Relaxed structures: Tl2Pb2Se3

Films of Tl2Pb2Se3 with (110) faces were cut to different thicknesses. Each has the bulk's composition, and bare surfaces. Indices refer to the conventional cell of the ordered crystal (C2/m). The in-plane lattice was held at the bulk's, and all atoms relaxed.

Tl2Pb2Se3 (C2/m), relaxed in PBEsol:
{"group": "C2/m", "cell": {"a": 14.358, "b": 4.305, "c": 6.728, "beta": 93.08}, "sites": [["Pb", "4i", 0.1318, 0.5, 0.8635], ["Se", "2a", 0, 0, 0], ["Se", "4i", 0.2262, 0.5, 0.2388], ["Tl", "4i", 0.109, 0, 0.4061]]}

Tl2Pb2Se3 (C2/m), relaxed in r2SCAN:
{"group": "C2/m", "cell": {"a": 14.563, "b": 4.357, "c": 7.022, "beta": 93.77}, "sites": [["Pb", "4i", 0.1319, 0.5, 0.8753], ["Se", "2a", 0, 0, 0], ["Se", "4i", 0.2272, 0.5, 0.2341], ["Tl", "4i", 0.1108, 0, 0.3984]]}

The (110) surface of Tl2Pb2Se3 (C2/m), 4.1 Å film, relaxed in HSE06:
7
Lattice="7.2026 -0.0634 0 -0.4818 7.5845 0 0 0 16.0361" pbc="T T F"
Pb 0.44 6.444 6.846
Se 5.252 5 6.976
Tl 2.606 2.72 7.652
Se -0.012 1.254 8.018
Tl 4.092 7.31 8.384
Se 1.445 5.03 9.06
Pb 6.258 3.586 9.19

The (110) surface of Tl2Pb2Se3 (C2/m), 4.1 Å film, relaxed in PBEsol:
7
Lattice="6.7293 -0.002 0 -0.3864 7.4851 0 0 0 16.0361" pbc="T T F"
Se 4.948 5 6.811
Pb 0.64 6.353 6.92
Tl 2.558 2.72 7.741
Se 0 1.239 8.018
Tl 3.784 7.24 8.295
Pb 5.702 3.607 9.116
Se 1.394 4.96 9.226

The (110) surface of Tl2Pb2Se3 (C2/m), 4.1 Å film, relaxed in r2SCAN:
7
Lattice="7.0233 -0.0344 0 -0.4393 7.5875 0 0 0 16.0361" pbc="T T F"
Se 5.14 5.067 6.913
Pb 0.538 6.449 6.878
Tl 2.596 2.73 7.636
Se -0.006 1.255 8.018
Tl 3.975 7.334 8.4
Se 1.431 4.997 9.123
Pb 6.033 3.614 9.158

The (110) surface of Tl2Pb2Se3 (C2/m), 8.2 Å film, relaxed in HSE06:
14
Lattice="7.2026 -0.0634 0 -0.4818 7.5845 0 0 0 20.1595" pbc="T T F"
Pb 0.149 6.52 6.685
Se 4.911 5.311 7.033
Tl 2.682 2.911 7.406
Se 0.147 1.271 8.131
Tl 4.063 7.496 8.653
Se 1.318 5.147 8.945
Pb 6.08 3.718 9.41
Pb 0.606 7.566 10.749
Se 5.368 6.137 11.214
Tl 2.623 3.788 11.507
Se 7.021 2.429 12.029
Tl 4.486 0.789 12.753
Se 1.775 5.973 13.127
Pb 6.537 4.764 13.475

The (110) surface of Tl2Pb2Se3 (C2/m), 8.2 Å film, relaxed in PBEsol:
14
Lattice="6.7293 -0.002 0 -0.3864 7.4851 0 0 0 20.1595" pbc="T T F"
Pb 0.389 6.427 6.746
Se 4.658 5.277 6.949
Tl 2.696 2.815 7.479
Se 0.158 1.278 8.156
Tl 3.77 7.424 8.595
Se 1.379 5.032 9.045
Pb 5.605 3.711 9.421
Pb 1.123 0.002 10.739
Se 4.963 6.167 11.115
Tl 2.571 3.774 11.564
Se 6.57 2.436 12.003
Tl 4.033 0.899 12.68
Se 1.684 5.921 13.211
Pb 5.953 4.771 13.414

The (110) surface of Tl2Pb2Se3 (C2/m), 8.2 Å film, relaxed in r2SCAN:
14
Lattice="7.0233 -0.0344 0 -0.4393 7.5875 0 0 0 20.1595" pbc="T T F"
Pb 0.277 6.535 6.693
Se 4.838 5.37 6.979
Tl 2.699 2.896 7.4
Se 0.171 1.28 8.142
Tl 3.946 7.536 8.627
Se 1.36 5.125 8.981
Pb 5.907 3.749 9.389
Pb 0.658 7.569 10.771
Se 5.205 6.193 11.178
Tl 2.619 3.783 11.533
Se 6.833 2.451 12.018
Tl 4.305 0.835 12.759
Se 1.727 5.949 13.181
Pb 6.288 4.784 13.466

The (110) surface of Tl2Pb2Se3 (C2/m), 12.4 Å film, relaxed in HSE06:
21
Lattice="7.2026 -0.0634 0 -0.4818 7.5845 0 0 0 24.2829" pbc="T T F"
Pb 0.244 6.501 6.673
Se 5.037 5.191 6.948
Tl 2.502 2.911 7.111
Se 0.076 1.274 8.007
Tl 3.957 7.461 8.432
Se 1.382 5.09 8.948
Pb 6.053 3.87 9.378
Pb 0.931 0.142 10.613
Se 5.24 6.278 10.98
Tl 2.591 4.042 11.633
Se -0.023 2.509 12.141
Tl 4.565 0.912 12.65
Se 1.434 6.26 13.303
Pb 6.225 4.812 13.67
Pb 1.103 1.084 14.905
Se 5.293 7.449 15.335
Tl 2.717 5.078 15.85
Se -0.123 3.744 16.276
Tl 4.654 2.044 17.172
Se 1.637 7.348 17.335
Pb 6.43 6.038 17.61

The (110) surface of Tl2Pb2Se3 (C2/m), 12.4 Å film, relaxed in PBEsol:
21
Lattice="6.7293 -0.002 0 -0.3864 7.4851 0 0 0 24.2829" pbc="T T F"
Pb 0.426 6.383 6.787
Se 4.712 5.181 6.975
Tl 2.598 2.769 7.339
Se 0.048 1.278 8.05
Tl 3.683 7.391 8.523
Se 1.407 4.955 9.089
Pb 5.594 3.782 9.45
Pb 1.015 0.128 10.616
Se 4.913 6.241 11.002
Tl 2.604 3.98 11.711
Se -0.001 2.477 12.141
Tl 4.124 0.972 12.572
Se 1.429 6.196 13.281
Pb 5.712 4.824 13.667
Pb 1.134 1.17 14.833
Se 4.935 7.483 15.194
Tl 2.658 5.046 15.76
Se -0.05 3.676 16.233
Tl 4.13 2.183 16.943
Se 1.63 7.256 17.308
Pb 5.915 6.054 17.496

The (110) surface of Tl2Pb2Se3 (C2/m), 12.4 Å film, relaxed in r2SCAN:
21
Lattice="7.0233 -0.0344 0 -0.4393 7.5875 0 0 0 24.2829" pbc="T T F"
Pb 0.339 6.505 6.691
Se 4.924 5.259 6.935
Tl 2.543 2.883 7.153
Se 0.079 1.283 8.015
Tl 3.846 7.515 8.456
Se 1.4 5.059 8.984
Pb 5.87 3.888 9.38
Pb 0.967 0.153 10.616
Se 5.118 6.327 10.977
Tl 2.621 4.033 11.652
Se -0.013 2.51 12.141
Tl 4.377 0.953 12.631
Se 1.44 6.247 13.305
Pb 6.031 4.834 13.667
Pb 1.128 1.099 14.903
Se 5.158 7.515 15.299
Tl 2.712 5.059 15.827
Se -0.104 3.738 16.268
Tl 4.455 2.103 17.13
Se 1.635 7.314 17.348
Pb 6.22 6.068 17.592
